Relaxed structures: MgZnO2

Biaxial strain was applied to MgZnO2 in the (001) plane. Positive strain is tensile. Indices refer to the conventional cell of the ordered crystal (Pmn21). On the tetragonal axes of the simpler crystal in which Mg and Zn aren't told apart, (001) is of the type {100}. The atoms and the rest of the lattice relaxed, so that the only stress is the imposed one.

MgZnO2 (Pmn21), -1% biaxial strain in the (001) plane, relaxed in PBEsol (VASP):
{"group": "Pmn2_1", "cell": {"a": 3.236, "b": 5.418, "c": 5.615}, "sites": [["Mg", "2a", 0, 0.4289, 0.6794], ["O", "2a", 0, 0.0605, 0.6767], ["O", "2a", 0, 0.444, 0.3268], ["Zn", "2a", 0, 0.0743, 0.3171]]}

MgZnO2 (Pmn21), -0.5% biaxial strain in the (001) plane, relaxed in PBEsol (VASP):
{"group": "Pmn2_1", "cell": {"a": 3.252, "b": 5.445, "c": 5.577}, "sites": [["Mg", "2a", 0, 0.4288, 0.6799], ["O", "2a", 0, 0.0621, 0.6792], ["O", "2a", 0, 0.4422, 0.3244], ["Zn", "2a", 0, 0.0741, 0.3165]]}

MgZnO2 (Pmn21), +0.5% biaxial strain in the (001) plane, relaxed in PBEsol (VASP):
{"group": "Pmn2_1", "cell": {"a": 3.285, "b": 5.5, "c": 5.493}, "sites": [["Mg", "2a", 0, 0.4281, 0.6816], ["O", "2a", 0, 0.0648, 0.6841], ["O", "2a", 0, 0.4391, 0.3199], ["Zn", "2a", 0, 0.0744, 0.3144]]}

MgZnO2 (Pmn21), +1% biaxial strain in the (001) plane, relaxed in PBEsol (VASP):
{"group": "Pmn2_1", "cell": {"a": 3.301, "b": 5.527, "c": 5.453}, "sites": [["Mg", "2a", 0, 0.428, 0.6823], ["O", "2a", 0, 0.0662, 0.6867], ["O", "2a", 0, 0.4375, 0.3173], ["Zn", "2a", 0, 0.0743, 0.3136]]}

MgZnO2 (Pmn21), +1% biaxial strain in the (001) plane, other dimensions held, relaxed in PBEsol (VASP):
{"group": "Pmn2_1", "cell": {"a": 3.301, "b": 5.527, "c": 5.536}, "sites": [["Mg", "2a", 0, 0.4286, 0.6809], ["O", "2a", 0, 0.0649, 0.684], ["O", "2a", 0, 0.4385, 0.3199], ["Zn", "2a", 0, 0.0739, 0.3152]]}
